Trigonal MgCd2Zn3O6 from first principles

This crystal was modelled from MgZnO2 (P3m1; itself made from ZnO by substitution) by replacing 66.7% of the Mg by Cd in an ordered pattern.

How was it computed?
The geometry is from PBEsol (our DFT code, 420 eV cutoff) under symmetry constraints. Single-point runs followed with the hybrid HSE06 (VASP). Values from the machine-learned potential SevenNet-0 follow a separate relaxation.

Computing times, on virtual CPUs of a shared Intel Xeon (Granite Rapids) server
Method | k-points | One run
PBEsol (our DFT code) | 5×5×5 | 60 s on 1 CPU
HSE06 (VASP) | 3×3×3 | not given
SevenNet-0 | n/a | under 1 s on 1 CPU
One run is the wall time to compute the 12-atom cell from scratch, at fixed geometry with those k-points, plus any analysis of its bands, orbitals and charges, which differs between methods.

Where are the atoms?
Trigonal, R3 (No. 146, hexagonal axes), with a = 5.797 Å, c = 16.201 Å
O 3a (0, 0, 0.3094), 3a (0, 0, 0.9579), 3a (0, 0, 0.6294), 9b (0.3532, 0.3221, 0.1206)
Cd 3a (0, 0, 0.1746), 3a (0, 0, 0.4929)
Mg 3a (0, 0, 0.8335)
Zn 9b (0.3323, 0.3224, 0.0003)

What does the calculation predict?
Property | Method and value
Band gap (eV) | PBEsol gives 0.62, HSE06 gives 2.24
Formation energy (eV/atom) | PBEsol gives −1.488, SevenNet-0 gives −1.497
Volume per atom (Å³) | PBEsol gives 13.10, SevenNet-0 gives 13.82
Bulk modulus (GPa) | PBEsol gives 119, SevenNet-0 gives 112
Harmonic-mean electron mass (m_e) | PBEsol gives 0.132
Harmonic-mean hole mass (m_e) | PBEsol gives 0.41

In PBEsol the gap is direct in this ordered cell; the valence edge is mainly O p; the conduction edge is mainly Zn s, O s and Cd s.

What is known of its stability?
At 0 K, PBEsol finds no imaginary vibration at the zone centre. Its PBEsol energy of mixing from MgZnO2 and CdZnO2 in the P3m1 structure is −3 meV/atom.